Monoclinic HfZrGe2Si2 from first principles

This crystal was modelled from HfTiGe2Si2 (C2; itself made from TiSi2 by substitution) by replacing Ti by Zr.

VASP relaxed the cell in PBE, with PBE PAW potentials (Si, Ge_d, Zr_sv, Hf_pv), a 500 eV cutoff, Gaussian smearing of 0.1 eV. A copy was also relaxed with the machine-learned potential MACE-MPA-0.

Computing times, on virtual CPUs of a shared server
Method | k-points | One run
PBE (VASP) | 9×9×8 | not given
rSCAN (GPAW) | 9×9×8 | 4.1 min on 8 CPUs
MACE-MPA-0 | n/a | under 1 s on 1 CPU
One run is the wall time to compute the 6-atom cell from scratch, at fixed geometry with those k-points, plus any analysis of its bands, orbitals and charges, which differs between methods.

The density of states is a broadened average over interpolated bands, and can be 20% or more from the value at the Fermi level itself.

The crystal is monoclinic (C2). Its primitive cell in extended XYZ format, in Å:
6
Lattice="2.5897 -4.4089 0 2.5897 4.4089 0 -2.5895 0 4.5328" pbc="T T T"
Si 2.59 -3.001 0
Si 1.295 3.612 2.266
Zr 2.59 -0.013 0
Ge 2.59 3.012 0
Ge 1.295 0.811 2.266
Hf 1.295 -2.217 2.266

Property | Method and value
Formation energy (eV/atom) | PBE gives −0.499, MACE-MPA-0 gives −0.477
Volume per atom (Å³) | PBE gives 17.25, MACE-MPA-0 gives 17.01
Bulk modulus (GPa) | MACE-MPA-0 gives 129
Density of states at E_F (states/eV per atom) | PBE gives 0.33

It has no band gap in PBE, and the states at the Fermi level are mainly Zr d and Hf d.

At 0 K, MACE-MPA-0 finds no imaginary vibration in a supercell of 48 atoms.